Computed properties of MgCd2STe2 (Imm2)

The starting structure is that of CdTe (F-43m), with 1/3 of the Te replaced by S and 1/3 of the Cd replaced by Mg in one ordered arrangement.

Method
The geometry is from PBE (VASP, 450 eV cutoff) under symmetry constraints. Single-point runs followed with the hybrid HSE06@PBE (GPAW) and TASK (GPAW). Values from the machine-learned potential PET-OMat-S follow a separate relaxation.

Computing times, on virtual CPUs of a shared server
Method | k-points | One run
PBE (VASP) | 6×6×6 | not given
TASK (GPAW) | 6×6×6 | 12 min on 2 CPUs
HSE06@PBE (GPAW) | 3×3×3 | 4.5 min on 2 CPUs
PET-OMat-S | n/a | under 1 s on 1 CPU
One run is the wall time to compute the 6-atom cell from scratch, at fixed geometry with those k-points, plus any analysis of its bands, orbitals and charges, which differs between methods.

Spin-orbit coupling is left out of the properties listed below, though the crystal holds Te. The formation energy's elemental references include the S8 molecule.

Structure
data_MgCd2STe2
_symmetry_space_group_name_H-M 'Imm2'
_symmetry_Int_Tables_number 44
_cell_length_a 4.489
_cell_length_b 4.513
_cell_length_c 18.72
_cell_angle_alpha 90
_cell_angle_beta 90
_cell_angle_gamma 90
loop_
_atom_site_label
_atom_site_fract_x
_atom_site_fract_y
_atom_site_fract_z
Mg1 0 0 0.0157
S1 0.5 0 0.0777
Cd1 0 0 0.3354
Cd2 0 0 0.6509
Te1 0 0.5 0.2428
Te2 0.5 0 0.4275

Mg has 2 S at 2.53 and 2 Te at 2.80 Å.

Properties
Property | Method and value
Band gap (eV) | PBE gives 0.87, HSE06@PBE gives 1.56, TASK gives 2.21
Formation energy (eV/atom) | PBE gives −0.680, PET-OMat-S gives −0.687
Volume per atom (Å³) | PBE gives 31.60, PET-OMat-S gives 31.70
Bulk modulus (GPa) | PBE gives 40, PET-OMat-S gives 40
Harmonic-mean electron mass (m_e) | PBE gives 0.107
Harmonic-mean hole mass (m_e) | PBE gives 0.25

In PBE the gap is direct; the valence edge is mainly Te p. Local-orbital LDA in the program SIESTA disagrees on the volume per atom, giving 28.90 Å³.

Stability
At 0 K, PBE finds no imaginary vibration at the zone centre.